Relaxed structures: PdNi2AgIn2

In PdNi2AgIn2, every In atom was replaced by Cu or Sn. Each began in the structure of PdNi2AgIn2, and the atoms and the lattice relaxed within its symmetry.

PdNi2AgIn2 (Cmmm), relaxed in AM05 (VASP):
{"group": "Cmmm", "cell": {"a": 5.42, "b": 8.973, "c": 4.309}, "sites": [["Ag", "2b", 0, 0.5, 0], ["In", "4j", 0, 0.1868, 0.5], ["Ni", "4e", 0.25, 0.25, 0], ["Pd", "2a", 0, 0, 0]]}

PdNi2AgIn2 (Cmmm), relaxed in rMS-RPBEl (VASP):
{"group": "Cmmm", "cell": {"a": 5.446, "b": 9.056, "c": 4.35}, "sites": [["Ag", "2b", 0, 0.5, 0], ["In", "4j", 0, 0.1854, 0.5], ["Ni", "4e", 0.25, 0.25, 0], ["Pd", "2a", 0, 0, 0]]}

PdNi2AgIn2 (Cmmm), relaxed in HSE03 (our DFT code):
{"group": "Cmmm", "cell": {"a": 5.574, "b": 9.133, "c": 4.251}, "sites": [["Ag", "2b", 0, 0.5, 0], ["In", "4j", 0, 0.1893, 0.5], ["Ni", "4e", 0.25, 0.25, 0], ["Pd", "2a", 0, 0, 0]]}

PdNi2AgIn2 (Cmmm), relaxed in HSE06 (our DFT code):
{"group": "Cmmm", "cell": {"a": 5.578, "b": 9.126, "c": 4.241}, "sites": [["Ag", "2b", 0, 0.5, 0], ["In", "4j", 0, 0.1899, 0.5], ["Ni", "4e", 0.25, 0.25, 0], ["Pd", "2a", 0, 0, 0]]}

PdNi2AgCu2 (Cmmm), spin-polarized, unstable to distortion according to a learned potential, relaxed in PBEsol (our DFT code):
{"group": "Cmmm", "cell": {"a": 5.15, "b": 8.686, "c": 3.922}, "sites": [["Ag", "2b", 0, 0.5, 0], ["Cu", "4j", 0, 0.1936, 0.5], ["Ni", "4e", 0.25, 0.25, 0], ["Pd", "2a", 0, 0, 0]]}

PdNi2AgCu2 (Cmmm), spin-polarized, unstable to distortion according to a learned potential, relaxed in rMS-RPBEl (VASP):
{"group": "Cmmm", "cell": {"a": 5.171, "b": 8.805, "c": 3.967}, "sites": [["Ag", "2b", 0, 0.5, 0], ["Cu", "4j", 0, 0.1852, 0.5], ["Ni", "4e", 0.25, 0.25, 0], ["Pd", "2a", 0, 0, 0]]}

PdNi2AgCu2 (Cmmm), spin-polarized, unstable to distortion according to a learned potential, relaxed in HSE03 (our DFT code) (doubtful):
{"group": "Cmmm", "cell": {"a": 5.355, "b": 9.018, "c": 4.001}, "sites": [["Ag", "2b", 0, 0.5, 0], ["Cu", "4j", 0, 0.1807, 0.5], ["Ni", "4e", 0.25, 0.25, 0], ["Pd", "2a", 0, 0, 0]]}

PdNi2AgCu2 (Cmmm), spin-polarized, unstable to distortion according to a learned potential, relaxed in HSE06 (our DFT code) (doubtful):
{"group": "Cmmm", "cell": {"a": 5.355, "b": 9.015, "c": 3.997}, "sites": [["Ag", "2b", 0, 0.5, 0], ["Cu", "4j", 0, 0.1806, 0.5], ["Ni", "4e", 0.25, 0.25, 0], ["Pd", "2a", 0, 0, 0]]}

PdNi2AgSn2 (Cmmm), relaxed in PBEsol (our DFT code):
{"group": "Cmmm", "cell": {"a": 5.444, "b": 9.182, "c": 4.2}, "sites": [["Ag", "2b", 0, 0.5, 0], ["Ni", "4e", 0.25, 0.25, 0], ["Pd", "2a", 0, 0, 0], ["Sn", "4j", 0, 0.1799, 0.5]]}

PdNi2AgSn2 (Cmmm), relaxed in AM05 (VASP):
{"group": "Cmmm", "cell": {"a": 5.436, "b": 9.182, "c": 4.2}, "sites": [["Ag", "2b", 0, 0.5, 0], ["Ni", "4e", 0.25, 0.25, 0], ["Pd", "2a", 0, 0, 0], ["Sn", "4j", 0, 0.1797, 0.5]]}

PdNi2AgSn2 (Cmmm), relaxed in rMS-RPBEl (VASP):
{"group": "Cmmm", "cell": {"a": 5.48, "b": 9.259, "c": 4.218}, "sites": [["Ag", "2b", 0, 0.5, 0], ["Ni", "4e", 0.25, 0.25, 0], ["Pd", "2a", 0, 0, 0], ["Sn", "4j", 0, 0.1791, 0.5]]}

PdNi2AgSn2 (Cmmm), relaxed in HSE03 (our DFT code):
{"group": "Cmmm", "cell": {"a": 5.551, "b": 9.324, "c": 4.158}, "sites": [["Ag", "2b", 0, 0.5, 0], ["Ni", "4e", 0.25, 0.25, 0], ["Pd", "2a", 0, 0, 0], ["Sn", "4j", 0, 0.1827, 0.5]]}

PdNi2AgSn2 (Cmmm), relaxed in HSE06 (our DFT code):
{"group": "Cmmm", "cell": {"a": 5.546, "b": 9.32, "c": 4.151}, "sites": [["Ag", "2b", 0, 0.5, 0], ["Ni", "4e", 0.25, 0.25, 0], ["Pd", "2a", 0, 0, 0], ["Sn", "4j", 0, 0.1827, 0.5]]}
